Relaxed structures: PdAl2

The amount of Pb in PdAl2 was varied, by putting it in place of one Al atom in cells of 48, 24 and 12 atoms. In each cell the atoms and the lattice relaxed.

PdAl2 (Fm-3m), relaxed in LAK (VASP):
{"group": "Fm-3m", "cell": {"a": 5.954}, "sites": [["Al", "8c", 0.25, 0.25, 0.25], ["Pd", "4a", 0, 0, 0]]}

Pb substituting for Al in PdAl2 (Fm-3m), 3.12% Pb, relaxed in r2SCAN (our DFT code):
{"group": "I-43m", "cell": {"a": 11.857}, "sites": [["Al", "6b", 0, 0, 0.5], ["Al", "8c", 0.2472, 0.2472, 0.2472], ["Al", "12d", 0, 0.25, 0.5], ["Al", "12e", 0, 0, 0.2556], ["Al", "24g", 0.0001, 0.2512, 0.2512], ["Pb", "2a", 0, 0, 0], ["Pd", "8c", 0.1317, 0.1317, 0.8683], ["Pd", "24g", 0.1247, 0.1247, 0.3752]]}

Pb substituting for Al in PdAl2 (Fm-3m), 3.12% Pb, relaxed in PBEsol (our DFT code):
{"group": "I-43m", "cell": {"a": 11.826}, "sites": [["Al", "6b", 0, 0, 0.5], ["Al", "8c", 0.247, 0.247, 0.247], ["Al", "12d", 0, 0.25, 0.5], ["Al", "12e", 0, 0, 0.255], ["Al", "24g", 0.0001, 0.2512, 0.2512], ["Pb", "2a", 0, 0, 0], ["Pd", "8c", 0.1317, 0.1317, 0.8683], ["Pd", "24g", 0.1246, 0.1246, 0.3752]]}

Pb substituting for Al in PdAl2 (Fm-3m), 3.12% Pb, relaxed in HSE06 (our DFT code):
{"group": "I-43m", "cell": {"a": 11.856}, "sites": [["Al", "6b", 0, 0, 0.5], ["Al", "8c", 0.2472, 0.2472, 0.2472], ["Al", "12d", 0, 0.25, 0.5], ["Al", "12e", 0, 0, 0.2552], ["Al", "24g", 0, 0.2512, 0.2512], ["Pb", "2a", 0, 0, 0], ["Pd", "8c", 0.1316, 0.1316, 0.8684], ["Pd", "24g", 0.1246, 0.1246, 0.3752]]}

Pb substituting for Al in PdAl2 (Fm-3m), 6.25% Pb, relaxed in r2SCAN (our DFT code):
{"group": "F-43m", "cell": {"a": 11.911}, "sites": [["Al", "4b", 0, 0, 0.5], ["Al", "4c", 0.25, 0.25, 0.25], ["Al", "4d", 0.25, 0.25, 0.75], ["Al", "24f", 0, 0, 0.2562], ["Al", "24g", 0.0011, 0.25, 0.75], ["Pb", "4a", 0, 0, 0], ["Pd", "16e", 0.1255, 0.1255, 0.6255], ["Pd", "16e", 0.1302, 0.1302, 0.1302]]}

Pb substituting for Al in PdAl2 (Fm-3m), 6.25% Pb, relaxed in PBEsol (our DFT code):
{"group": "F-43m", "cell": {"a": 11.879}, "sites": [["Al", "4b", 0, 0, 0.5], ["Al", "4c", 0.25, 0.25, 0.25], ["Al", "4d", 0.25, 0.25, 0.75], ["Al", "24f", 0, 0, 0.2557], ["Al", "24g", 0.0011, 0.25, 0.75], ["Pb", "4a", 0, 0, 0], ["Pd", "16e", 0.1255, 0.1255, 0.6255], ["Pd", "16e", 0.1301, 0.1301, 0.1301]]}

Pb substituting for Al in PdAl2 (Fm-3m), 6.25% Pb, relaxed in HSE06 (our DFT code):
{"group": "F-43m", "cell": {"a": 11.909}, "sites": [["Al", "4b", 0, 0, 0.5], ["Al", "4c", 0.25, 0.25, 0.25], ["Al", "4d", 0.25, 0.25, 0.75], ["Al", "24f", 0, 0, 0.2559], ["Al", "24g", 0.0012, 0.25, 0.75], ["Pb", "4a", 0, 0, 0], ["Pd", "16e", 0.1255, 0.1255, 0.6255], ["Pd", "16e", 0.1301, 0.1301, 0.1301]]}

Pb substituting for Al in PdAl2 (Fm-3m), 12.5% Pb, relaxed in r2SCAN (our DFT code):
{"group": "P-43m", "cell": {"a": 6.007}, "sites": [["Al", "1a", 0, 0, 0], ["Al", "3c", 0, 0.5, 0.5], ["Al", "3d", 0, 0, 0.5], ["Pb", "1b", 0.5, 0.5, 0.5], ["Pd", "4e", 0.2391, 0.2391, 0.2391]]}

Pb substituting for Al in PdAl2 (Fm-3m), 12.5% Pb, relaxed in PBEsol (our DFT code):
{"group": "P-43m", "cell": {"a": 5.989}, "sites": [["Al", "1a", 0, 0, 0], ["Al", "3c", 0, 0.5, 0.5], ["Al", "3d", 0, 0, 0.5], ["Pb", "1b", 0.5, 0.5, 0.5], ["Pd", "4e", 0.2394, 0.2394, 0.2394]]}

Pb substituting for Al in PdAl2 (Fm-3m), 12.5% Pb, relaxed in LDA (GPAW):
{"group": "P-43m", "cell": {"a": 5.941}, "sites": [["Al", "1a", 0, 0, 0], ["Al", "3c", 0, 0.5, 0.5], ["Al", "3d", 0, 0, 0.5], ["Pb", "1b", 0.5, 0.5, 0.5], ["Pd", "4e", 0.2395, 0.2395, 0.2395]]}

Pb substituting for Al in PdAl2 (Fm-3m), 12.5% Pb, relaxed in LAK (VASP):
{"group": "P-43m", "cell": {"a": 6.075}, "sites": [["Al", "1a", 0, 0, 0], ["Al", "3c", 0, 0.5, 0.5], ["Al", "3d", 0, 0, 0.5], ["Pb", "1b", 0.5, 0.5, 0.5], ["Pd", "4e", 0.2382, 0.2382, 0.2382]]}

Pb substituting for Al in PdAl2 (Fm-3m), 12.5% Pb, relaxed in HSE06 (our DFT code):
{"group": "P-43m", "cell": {"a": 6.005}, "sites": [["Al", "1a", 0, 0, 0], ["Al", "3c", 0, 0.5, 0.5], ["Al", "3d", 0, 0, 0.5], ["Pb", "1b", 0.5, 0.5, 0.5], ["Pd", "4e", 0.2393, 0.2393, 0.2393]]}

Pb substituting for Al in PdAl2 (Fm-3m), 12.5% Pb, relaxed in HISS (our DFT code):
{"group": "P-43m", "cell": {"a": 5.994}, "sites": [["Al", "1a", 0, 0, 0], ["Al", "3c", 0, 0.5, 0.5], ["Al", "3d", 0, 0, 0.5], ["Pb", "1b", 0.5, 0.5, 0.5], ["Pd", "4e", 0.2396, 0.2396, 0.2396]]}
